Relaxed structures: Ga5Al3N6P2

In Ga5Al3N6P2, one P atom in 4 (next to 3 Al and 1 Ga) was replaced by C, Ge or Sn. All runs used one cell of 32 atoms, in which the atoms and the lattice relaxed.

Ga5Al3N6P2 (Cm), relaxed in r2SCAN+D3(BJ)-ATM:
{"group": "Cm", "cell": {"a": 12.443, "b": 3.323, "c": 11.465, "beta": 118.56}, "sites": [["Al", "2a", 0.0218, 0, 0.8475], ["Al", "2a", 0.0238, 0, 0.3476], ["Al", "2a", 0.2294, 0, 0.7966], ["Ga", "2a", 0.2306, 0, 0.2935], ["Ga", "2a", 0.2493, 0.5, 0.0289], ["Ga", "2a", 0.252, 0.5, 0.5306], ["Ga", "2a", 0.4953, 0, 0.078], ["Ga", "2a", 0.4988, 0, 0.5806], ["N", "2a", 0.051, 0, 0.1943], ["N", "2a", 0.0565, 0, 0.6986], ["N", "2a", 0.0682, 0.5, 0.9461], ["N", "2a", 0.07, 0.5, 0.4457], ["N", "2a", 0.3077, 0, 0.9828], ["N", "2a", 0.312, 0, 0.4875], ["P", "2a", 0.3162, 0.5, 0.7463], ["P", "2a", 0.3173, 0.5, 0.2454]]}

C substituting for P (next to 3 Al and 1 Ga) in Ga5Al3N6P2 (Cm), 1 in 4, relaxed in r2SCAN:
32
Lattice="6.1645 -1.6186 -0.0018 -0.0021 -6.4822 0.0004 -0.7245 -1.6202 -10.0854" pbc="T T T"
Ga 2.187 -6.504 -9.935
Ga 2.137 -3.218 -9.828
Ga 4.967 -8.106 -9.321
Ga 4.953 -4.855 -9.301
N 5.02 -6.49 -8.103
N 5.006 -3.23 -8.098
P 1.909 -6.487 -7.714
P 1.856 -3.236 -7.623
Ga 0.499 -4.905 -7.053
Ga 0.484 -1.576 -7.063
Al 3.852 -6.494 -6.558
Al 3.849 -3.225 -6.548
N 3.875 -4.864 -5.571
N 3.871 -8.096 -5.526
N 0.487 -4.896 -5.124
N 0.455 -1.584 -5.139
Ga 5.673 -4.865 -4.723
Ga 5.599 -8.093 -4.476
Ga 2.314 -4.867 -4.178
Ga 2.262 -1.613 -4.231
N 2.333 -6.51 -3.019
N 2.406 -3.21 -3.022
C 5.27 -8.085 -2.575
P 5.277 -4.878 -2.567
Al 4.018 -6.676 -2.098
Al 4.081 -3.046 -2.097
Al 0.866 -6.482 -1.691
Al 1.125 -3.237 -1.57
N 1.089 -4.883 -0.587
N 1.071 -1.598 -0.565
N 3.926 -6.513 -0.222
N 3.897 -3.21 -0.224

C substituting for P (next to 3 Al and 1 Ga) in Ga5Al3N6P2 (Cm), 1 in 4, relaxed in PBEsol:
32
Lattice="6.1643 -1.6168 0.0001 -0.0024 -6.4762 0.0004 -0.7277 -1.6187 -10.0835" pbc="T T T"
Ga 2.187 -6.499 -9.936
Ga 2.135 -3.214 -9.823
Ga 4.965 -8.097 -9.32
Ga 4.95 -4.851 -9.3
N 5.015 -6.483 -8.106
N 5 -3.226 -8.101
P 1.914 -6.481 -7.714
P 1.857 -3.233 -7.615
Ga 0.492 -4.903 -7.053
Ga 0.477 -1.572 -7.065
Al 3.853 -6.487 -6.55
Al 3.851 -3.221 -6.541
N 3.872 -4.859 -5.56
N 3.869 -8.088 -5.515
N 0.486 -4.894 -5.123
N 0.452 -1.581 -5.139
Ga 5.674 -4.86 -4.717
Ga 5.598 -8.084 -4.472
Ga 2.314 -4.862 -4.18
Ga 2.258 -1.612 -4.235
N 2.325 -6.504 -3.024
N 2.401 -3.207 -3.029
C 5.271 -8.075 -2.574
P 5.276 -4.877 -2.557
Al 4.009 -6.674 -2.099
Al 4.078 -3.04 -2.099
Al 0.863 -6.475 -1.691
Al 1.129 -3.233 -1.566
N 1.089 -4.879 -0.582
N 1.071 -1.594 -0.559
N 3.929 -6.508 -0.219
N 3.898 -3.207 -0.221

Ge substituting for P (next to 3 Al and 1 Ga) in Ga5Al3N6P2 (Cm), 1 in 4, relaxed in r2SCAN:
32
Lattice="6.3199 -1.6374 -0.005 -0.0007 -6.5526 0.0003 -0.7373 -1.6378 -10.2153" pbc="T T T"
Ga 2.243 -6.542 -9.88
Ga 2.267 -3.286 -9.911
Ga 5.091 -8.189 -9.411
Ga 5.097 -4.914 -9.42
N 5.143 -6.546 -8.222
N 5.152 -3.28 -8.226
P 1.904 -6.548 -7.7
P 1.93 -3.281 -7.734
Ga 0.533 -4.9 -7.231
Ga 0.545 -1.652 -7.23
Al 3.933 -6.547 -6.682
Al 3.938 -3.279 -6.684
N 3.968 -8.19 -5.697
N 3.981 -4.911 -5.66
N 0.494 -4.896 -5.278
N 0.504 -1.656 -5.278
Ga 5.797 -8.192 -4.861
Ga 5.8 -4.911 -4.828
Ga 2.297 -4.918 -4.292
Ga 2.323 -1.632 -4.291
N 2.407 -6.538 -3.072
N 2.347 -3.289 -3.067
Ge 5.5 -8.217 -2.628
P 5.414 -4.894 -2.621
Al 3.978 -6.57 -2.046
Al 3.929 -3.259 -2.041
Al 1.174 -6.55 -1.51
Al 1.107 -3.276 -1.544
N 1.179 -4.896 -0.512
N 1.195 -1.655 -0.519
N 3.983 -6.534 -0.173
N 4.001 -3.295 -0.17

Ge substituting for P (next to 3 Al and 1 Ga) in Ga5Al3N6P2 (Cm), 1 in 4, relaxed in PBEsol:
32
Lattice="6.3289 -1.6298 0.0008 -0.0012 -6.5243 0.0007 -0.7477 -1.6302 -10.2349" pbc="T T T"
Ga 2.24 -6.512 -9.897
Ga 2.265 -3.272 -9.928
Ga 5.091 -8.153 -9.426
Ga 5.098 -4.891 -9.436
N 5.139 -6.517 -8.234
N 5.15 -3.265 -8.238
P 1.905 -6.519 -7.712
P 1.936 -3.267 -7.747
Ga 0.515 -4.876 -7.246
Ga 0.528 -1.647 -7.246
Al 3.934 -6.517 -6.687
Al 3.943 -3.264 -6.688
N 3.963 -8.153 -5.691
N 3.976 -4.889 -5.653
N 0.49 -4.875 -5.291
N 0.5 -1.648 -5.294
Ga 5.798 -8.154 -4.874
Ga 5.801 -4.889 -4.835
Ga 2.297 -4.897 -4.304
Ga 2.32 -1.624 -4.303
N 2.403 -6.51 -3.081
N 2.336 -3.273 -3.079
Ge 5.525 -8.193 -2.63
P 5.424 -4.864 -2.623
Al 3.975 -6.547 -2.048
Al 3.911 -3.24 -2.039
Al 1.188 -6.521 -1.501
Al 1.107 -3.261 -1.542
N 1.179 -4.874 -0.501
N 1.197 -1.648 -0.506
N 3.996 -6.506 -0.171
N 4.015 -3.281 -0.166

Sn substituting for P (next to 3 Al and 1 Ga) in Ga5Al3N6P2 (Cm), 1 in 4, relaxed in r2SCAN:
32
Lattice="6.389 -1.639 -0.0112 -0.0029 -6.5672 0.0015 -0.7355 -1.64 -10.2901" pbc="T T T"
Ga 2.327 -3.304 -9.99
Ga 2.275 -6.543 -9.901
Ga 5.158 -8.201 -9.47
Ga 5.166 -4.923 -9.491
N 5.209 -6.551 -8.286
N 5.228 -3.29 -8.295
P 1.982 -3.291 -7.813
P 1.917 -6.559 -7.723
Ga 0.548 -4.886 -7.307
Ga 0.571 -1.678 -7.304
Al 3.993 -3.289 -6.752
Al 3.98 -6.551 -6.746
N 4.027 -8.205 -5.791
N 4.036 -4.917 -5.716
N 0.503 -4.884 -5.35
N 0.526 -1.681 -5.349
Ga 5.883 -8.206 -5.024
Ga 5.856 -4.916 -4.885
Ga 2.291 -4.927 -4.331
Ga 2.341 -1.634 -4.31
N 2.439 -6.531 -3.093
N 2.323 -3.313 -3.085
Sn 5.581 -8.27 -2.659
P 5.469 -4.879 -2.655
Al 3.986 -6.511 -2.04
Al 3.876 -3.34 -2.023
Al 1.095 -3.282 -1.537
Al 1.27 -6.561 -1.439
N 1.21 -4.888 -0.483
N 1.241 -1.674 -0.501
N 4.006 -6.528 -0.165
N 4.048 -3.324 -0.156

Sn substituting for P (next to 3 Al and 1 Ga) in Ga5Al3N6P2 (Cm), 1 in 4, relaxed in PBEsol:
32
Lattice="6.3902 -1.6338 -0.0029 -0.0035 -6.5488 0.0016 -0.7491 -1.6352 -10.2868" pbc="T T T"
Ga 2.324 -3.296 -9.986
Ga 2.268 -6.523 -9.892
Ga 5.146 -8.179 -9.467
Ga 5.158 -4.908 -9.489
N 5.193 -6.531 -8.281
N 5.215 -3.28 -8.288
P 1.981 -3.283 -7.806
P 1.909 -6.54 -7.71
Ga 0.523 -4.869 -7.308
Ga 0.548 -1.677 -7.304
Al 3.973 -6.53 -6.733
Al 3.989 -3.279 -6.737
N 4.011 -8.181 -5.767
N 4.021 -4.902 -5.694
N 0.492 -4.87 -5.35
N 0.516 -1.675 -5.35
Ga 5.874 -8.182 -5.014
Ga 5.848 -4.901 -4.873
Ga 2.288 -4.914 -4.336
Ga 2.337 -1.628 -4.313
N 2.431 -6.513 -3.099
N 2.308 -3.301 -3.096
Sn 5.592 -8.26 -2.641
P 5.47 -4.856 -2.645
Al 3.984 -6.496 -2.043
Al 3.857 -3.33 -2.02
Al 1.092 -3.272 -1.534
Al 1.283 -6.541 -1.43
N 1.213 -4.872 -0.472
N 1.245 -1.67 -0.489
N 4.014 -6.509 -0.159
N 4.06 -3.316 -0.148

Sn substituting for P (next to 3 Al and 1 Ga) in Ga5Al3N6P2 (Cm), 1 in 4, relaxed in r2SCAN+D3(BJ)-ATM:
32
Lattice="6.3711 -1.6344 -0.0086 -0.0031 -6.5492 0.0016 -0.7377 -1.6353 -10.2598" pbc="T T T"
Ga 2.319 -3.295 -9.959
Ga 2.266 -6.524 -9.87
Ga 5.149 -4.909 -9.464
Ga 5.139 -8.178 -9.443
N 5.187 -6.532 -8.26
N 5.208 -3.28 -8.269
P 1.974 -3.282 -7.788
P 1.908 -6.541 -7.697
Ga 0.539 -4.872 -7.288
Ga 0.563 -1.674 -7.284
Al 3.965 -6.532 -6.722
Al 3.979 -3.279 -6.729
N 4.008 -8.183 -5.766
N 4.018 -4.903 -5.693
N 0.499 -4.87 -5.335
N 0.523 -1.676 -5.333
Ga 5.865 -8.183 -5.006
Ga 5.838 -4.902 -4.866
Ga 2.286 -4.914 -4.322
Ga 2.336 -1.629 -4.301
N 2.431 -6.514 -3.085
N 2.313 -3.303 -3.078
Sn 5.567 -8.25 -2.645
P 5.453 -4.864 -2.643
Al 3.975 -6.494 -2.035
Al 3.862 -3.331 -2.017
Al 1.091 -3.273 -1.532
Al 1.269 -6.542 -1.433
N 1.206 -4.874 -0.478
N 1.237 -1.67 -0.496
N 3.997 -6.51 -0.163
N 4.039 -3.315 -0.153
